Relaxed structures: In3NP2

Films of In3NP2 with (11-20) faces were cut to different thicknesses. Each has the bulk's composition, and bare surfaces. Indices refer to the conventional cell of the ordered crystal (P3m1). On the cubic axes of the simpler crystal in which N and P aren't told apart, (11-20) is of the type {110}. The in-plane lattice was held at the bulk's, and all atoms relaxed.

In3NP2 (P3m1), relaxed in r2SCAN+D4:
{"group": "P3m1", "cell": {"a": 3.95, "c": 9.753}, "sites": [["In", "1a", 0, 0, 0.0285], ["In", "1b", "1/3", "2/3", 0.6684], ["In", "1c", "2/3", "1/3", 0.3075], ["N", "1a", 0, 0, 0.2506], ["P", "1b", "1/3", "2/3", 0.927], ["P", "1c", "2/3", "1/3", 0.5679]]}

The (11-20) surface of In3NP2 (P3m1), 3.9 Å film, relaxed in r2SCAN+D4:
12
Lattice="9.7529 0 0 0 6.8424 0 0 0 14.9704" pbc="T T F"
P 0.876 1.473 6.04
P 4.199 5.704 6.126
In 3.131 0.962 7.03
N 7.497 3.624 7.096
In 6.458 5.407 7.182
In 9.536 3.356 7.294
In 9.536 6.777 7.676
In 6.458 1.986 7.789
N 7.497 0.203 7.874
In 3.131 4.383 7.941
P 4.199 2.283 8.844
P 0.876 4.894 8.93

The (11-20) surface of In3NP2 (P3m1), 5.9 Å film, relaxed in r2SCAN+D4:
18
Lattice="9.7529 0 0 0 6.8424 0 0 0 16.9407" pbc="T T F"
P 0.595 1.059 6.115
P 4.233 5.632 6.127
In 3.06 0.941 6.658
In 9.464 3.307 6.727
N 7.419 3.618 6.815
In 6.627 5.559 6.921
N 7.39 0.142 8.47
In 9.588 0.195 8.47
P 4.18 2.336 8.47
In 6.748 2.326 8.47
P 0.919 4.735 8.47
In 3.469 4.771 8.47
In 6.627 5.559 10.02
N 7.419 3.618 10.126
In 9.464 3.307 10.214
In 3.06 0.941 10.282
P 0.595 1.059 10.826
P 4.233 5.632 10.814

The (11-20) surface of In3NP2 (P3m1), 7.9 Å film, relaxed in r2SCAN+D4:
24
Lattice="9.7529 0 0 0 6.8424 0 0 0 18.9111" pbc="T T F"
P 0.616 1.084 6.021
P 4.23 5.618 6.074
In 3.054 0.897 6.718
In 9.454 3.264 6.807
N 7.422 3.63 6.991
In 6.534 5.535 7.113
In 9.554 0.144 8.29
In 3.343 4.66 8.278
N 7.383 0.104 8.526
P 4.208 2.297 8.463
In 6.769 2.285 8.498
P 0.825 4.694 8.514
P 0.825 1.273 10.397
N 7.383 3.525 10.385
P 4.208 5.718 10.449
In 6.769 5.706 10.413
In 3.343 1.238 10.633
In 9.554 3.565 10.621
In 6.534 2.114 11.798
N 7.422 0.209 11.92
In 9.454 6.686 12.104
In 3.054 4.319 12.193
P 4.23 2.197 12.837
P 0.616 4.505 12.89
